Crystal record: Ag4Ba2SrCaBi4 (C2/m)

Ag4Ba2SrCaBi4 was built from Li2BaSrBi2 (P-3m1) by replacing 50% of the Sr by Ca in an ordered pattern, then replacing Li by Ag.

How was it computed?
Structure relaxed by r2SCAN in our DFT code. Also run on that structure: PBEsol+D3 (GPAW). Relaxed separately: PBEsol (our DFT code) and the machine-learned potential SevenNet-0.

Computing times, on virtual CPUs of a shared AMD EPYC server
Method | k-points | One run
r2SCAN (our DFT code) | 6×4×6 | 3 min on 2 CPUs
r2SCAN (VASP) | 6×4×6 | not given
PBEsol (our DFT code) | 6×4×6 | 2.2 min on 1 CPU
PBEsol+D3 (GPAW) | 6×4×6 | not given
r2SCAN+SOC (our DFT code) | 6×4×6 | 6 min on 6 CPUs
HSE06 (our DFT code) | 6×4×6 | 2 min on 12 CPUs
SevenNet-0 | n/a | under 1 s on 1 CPU
One run is the wall time to compute the 12-atom cell from scratch, at fixed geometry with those k-points, plus any analysis of its bands, orbitals and charges, which differs between methods.

The density of states is a broadened average over interpolated bands, and can be 20% or more from the value at the Fermi level itself.

Where are the atoms?
data_Ag4Ba2SrCaBi4
_symmetry_space_group_name_H-M 'C2/m'
_symmetry_Int_Tables_number 12
_cell_length_a 19.578
_cell_length_b 4.929
_cell_length_c 8.54
_cell_angle_alpha 90
_cell_angle_beta 115.82
_cell_angle_gamma 90
loop_
_atom_site_label
_atom_site_fract_x
_atom_site_fract_y
_atom_site_fract_z
Ag1 0.103 0 0.4376
Ag2 0.3933 0 0.061
Ca1 0 0.5 0.5
Sr1 0 0 0
Ba1 0.2506 0 0.2514
Bi1 0.1186 0 0.7835
Bi2 0.6205 0 0.289

What does the calculation predict?
Property | r2SCAN | PBEsol | SevenNet-0 | PBEsol+D3
Formation energy (eV/atom) | −0.734 | −0.636 | −0.642 | n/a
Volume per atom (Å³) | 30.91 | 29.44 | 31.62 | n/a
Bulk modulus (GPa) | n/a | 41 | 33 | n/a
Density of states within 0.4 eV of E_F (states/eV per atom) | 0.06 | 0.10 | n/a | 0.10
Shear modulus (GPa) | n/a | 25 | 13 | n/a
Debye temperature from elasticity (K) | n/a | 190 | 142 | n/a
Highest phonon at Γ (cm⁻¹) | n/a | 157 | 121 | n/a

It has no band gap in r2SCAN. It has none in HSE06 either.

What is known of its stability?
At 0 K, PBEsol finds a vibration that is very soft or unstable.